Relaxed structures: Ge7Si2C

Hydrostatic pressure was applied to Ge7Si2C. The atoms and the lattice relaxed at each pressure.

Ge7Si2C (R3m), at 3 GPa, relaxed in r2SCAN (VASP):
{"group": "R3m", "cell": {"a": 3.789, "c": 46.722}, "sites": [["C", "3a", 0, 0, 0.5496], ["Ge", "3a", 0, 0, 0.1547], ["Ge", "3a", 0, 0, 0.3491], ["Ge", "3a", 0, 0, 0.4006], ["Ge", "3a", 0, 0, 0.5922], ["Ge", "3a", 0, 0, 0.7532], ["Ge", "3a", 0, 0, 0.945], ["Ge", "3a", 0, 0, 0.9965], ["Si", "3a", 0, 0, 0.2053], ["Si", "3a", 0, 0, 0.8038]]}

Ge7Si2C (R3m), at 3 GPa, relaxed in PBEsol (VASP):
{"group": "R3m", "cell": {"a": 3.776, "c": 46.729}, "sites": [["C", "3a", 0, 0, 0.4508], ["Ge", "3a", 0, 0, 0.0038], ["Ge", "3a", 0, 0, 0.0551], ["Ge", "3a", 0, 0, 0.2465], ["Ge", "3a", 0, 0, 0.4084], ["Ge", "3a", 0, 0, 0.5994], ["Ge", "3a", 0, 0, 0.6508], ["Ge", "3a", 0, 0, 0.8449], ["Si", "3a", 0, 0, 0.196], ["Si", "3a", 0, 0, 0.7943]]}

Ge7Si2C (R3m), at 6 GPa, relaxed in r2SCAN (VASP):
{"group": "R3m", "cell": {"a": 3.749, "c": 46.351}, "sites": [["C", "3a", 0, 0, 0.5494], ["Ge", "3a", 0, 0, 0.1548], ["Ge", "3a", 0, 0, 0.3491], ["Ge", "3a", 0, 0, 0.4005], ["Ge", "3a", 0, 0, 0.5922], ["Ge", "3a", 0, 0, 0.7532], ["Ge", "3a", 0, 0, 0.9451], ["Ge", "3a", 0, 0, 0.9964], ["Si", "3a", 0, 0, 0.2054], ["Si", "3a", 0, 0, 0.8037]]}

Ge7Si2C (R3m), at 6 GPa, relaxed in PBEsol (VASP):
{"group": "R3m", "cell": {"a": 3.732, "c": 46.358}, "sites": [["C", "3a", 0, 0, 0.451], ["Ge", "3a", 0, 0, 0.0039], ["Ge", "3a", 0, 0, 0.055], ["Ge", "3a", 0, 0, 0.2464], ["Ge", "3a", 0, 0, 0.4085], ["Ge", "3a", 0, 0, 0.5995], ["Ge", "3a", 0, 0, 0.6507], ["Ge", "3a", 0, 0, 0.8447], ["Si", "3a", 0, 0, 0.196], ["Si", "3a", 0, 0, 0.7942]]}

Ge7Si2C (R3m), at 12 GPa, relaxed in r2SCAN (VASP):
{"group": "R3m", "cell": {"a": 3.679, "c": 45.752}, "sites": [["C", "3a", 0, 0, 0.451], ["Ge", "3a", 0, 0, 0.0037], ["Ge", "3a", 0, 0, 0.0548], ["Ge", "3a", 0, 0, 0.2465], ["Ge", "3a", 0, 0, 0.408], ["Ge", "3a", 0, 0, 0.5995], ["Ge", "3a", 0, 0, 0.6507], ["Ge", "3a", 0, 0, 0.8449], ["Si", "3a", 0, 0, 0.1962], ["Si", "3a", 0, 0, 0.7946]]}

Ge7Si2C (R3m), at 12 GPa, relaxed in PBEsol (VASP):
{"group": "R3m", "cell": {"a": 3.659, "c": 45.781}, "sites": [["C", "3a", 0, 0, 0.5485], ["Ge", "3a", 0, 0, 0.1557], ["Ge", "3a", 0, 0, 0.3494], ["Ge", "3a", 0, 0, 0.4004], ["Ge", "3a", 0, 0, 0.5913], ["Ge", "3a", 0, 0, 0.7539], ["Ge", "3a", 0, 0, 0.945], ["Ge", "3a", 0, 0, 0.9958], ["Si", "3a", 0, 0, 0.2059], ["Si", "3a", 0, 0, 0.8041]]}
